Crystal record: CrMoO6 (Cmmm)

This crystal was derived from WMoO6 (Cmmm; itself made from WO3 by substitution) by replacing W by Cr.

We optimised the atoms and lattice with plane-wave PBE, keeping the symmetry. For comparison we relaxed it with the machine-learned potential PET-MAD-S 1.6 and r2SCAN.

Computing times, on virtual CPUs of a shared Intel Xeon (Granite Rapids) server
Method | k-points | One run
PBE | 5×5×5 | 2.1 min on 2 CPUs
r2SCAN | 5×5×5 | 3.4 min on 1 CPU
PET-MAD-S 1.6 | n/a | under 1 s on 1 CPU
One run is the wall time to compute the 24-atom cell from scratch, at fixed geometry with those k-points, plus any analysis of its bands, orbitals and charges, which differs between methods.

A machine-learned potential finds that this structure, once disturbed, distorts and gains at least 171 meV per atom. The properties listed below are for a state with no moment on Cr.

Property | PBE | PET-MAD-S 1.6 | r2SCAN
Formation energy (eV/atom) | −1.545 | n/a | −1.596
Volume per atom (Å³) | 14.08 | 13.73 | 13.72

It has no band gap in PBE.

At 0 K, PET-MAD-S 1.6 finds it unstable, with imaginary vibration at the zone centre (down to 596i cm⁻¹).

{"space_group": "Cmmm (No. 65)", "abc_angstrom": [7.249, 12.567, 7.419], "angles": [90, 90, 90], "sites": [["O", "8p", 0.325, 0.1078, 0], ["O", "4i", 0, 0.2086, 0], ["O", "4l", 0, 0.5, 0.2329], ["O", "8m", 0.25, 0.25, 0.2618], ["O", "8q", 0.3209, 0.1074, 0.5], ["O", "4j", 0, 0.2199, 0.5], ["Mo", "4e", 0.25, 0.25, 0], ["Mo", "2c", 0, 0.5, 0.5], ["Cr", "2b", 0, 0.5, 0], ["Cr", "4f", 0.25, 0.25, 0.5]]}

Cr has 6 O at 1.73 to 1.86 Å; Mo has 6 O at 1.87 to 1.98 Å.